Computed properties of Co4N3 (I4/mmm)

This crystal was modelled from Mn4N3 (I4/mmm) by replacing Mn by Co.

We optimised the atoms and lattice with plane-wave PBEsol in VASP, keeping the symmetry. For comparison we relaxed it with the machine-learned potential SevenNet-l3i5.

Computing times, on virtual CPUs of a shared Intel Xeon server
Method | k-points | One run
PBEsol (VASP) | 14×14×14 | not given
RPA@PBEsol (VASP) | n/a | not given
SevenNet-l3i5 | n/a | under 1 s on 1 CPU
PBEsol+DMFT (w2dynamics) | 16×16×16 | 14 min on 8 CPUs
One run is the wall time to compute the 7-atom cell from scratch, at fixed geometry with those k-points, plus any analysis of its bands, orbitals and charges, which differs between methods. The RPA's time for a cell covers about twenty starts of its program, on the primitive cell and several k-meshes, which count as one run. DMFT's k-points and times are for primitive cells, which can have fewer atoms, and one run covers its bands and all the iterations of its loop.

A machine-learned potential finds that this structure, once disturbed, distorts and gains at least 114 meV per atom. The properties listed below are for a state with no moment on Co. The density of states is a broadened average over interpolated bands, and can be 20% or more from the value at the Fermi level itself.

The crystal is tetragonal, I4/mmm (No. 139), with a = 3.854 Å, c = 7.652 Å. Its sites are N 2a (0, 0, 0), 4d (0, 1/2, 1/4); Co 4c (0, 1/2, 0), 4e (0, 0, 0.269).

Property | PBEsol | SevenNet-l3i5
Formation energy (eV/atom) | 0.116 | 0.259
Volume per atom (Å³) | 8.12 | 8.71
Density of states at E_F (states/eV per atom) | 0.95 | n/a

It has no band gap in PBEsol, and the states at the Fermi level are mainly Co d. In GPAW, PBEsol gives a formation energy of 0.179 eV/atom. Dynamical mean-field theory (PBEsol+DMFT in w2dynamics; U = 8.1 eV and J = 0.88 eV on Co d; a static U of 6 eV on N p) describes the paramagnet at 600 K. Such results depend on U and J, and some true Mott insulators stay metals. The paramagnet is a Fermi liquid. It has a mass enhancement of 1.6 and no large unscreened d moment.

At 0 K, SevenNet-l3i5 finds it unstable, with imaginary vibration at the zone centre (down to 205i cm⁻¹). In PBEsol it is unstable against its elements. The RPA's numerical error is about 5 meV per atom in a crystal with a clear gap and 15 in one without (40 in a magnetic metal), or at times three times that, so it doesn't resolve smaller differences. Its formation energies count from magnetic elements whose own energies can be 0.1 to 0.2 eV per atom off. In RPA@PBEsol (VASP), at the PBEsol geometry and so with some strain energy, this crystal's formation energy from the elements is 0.414 eV/atom.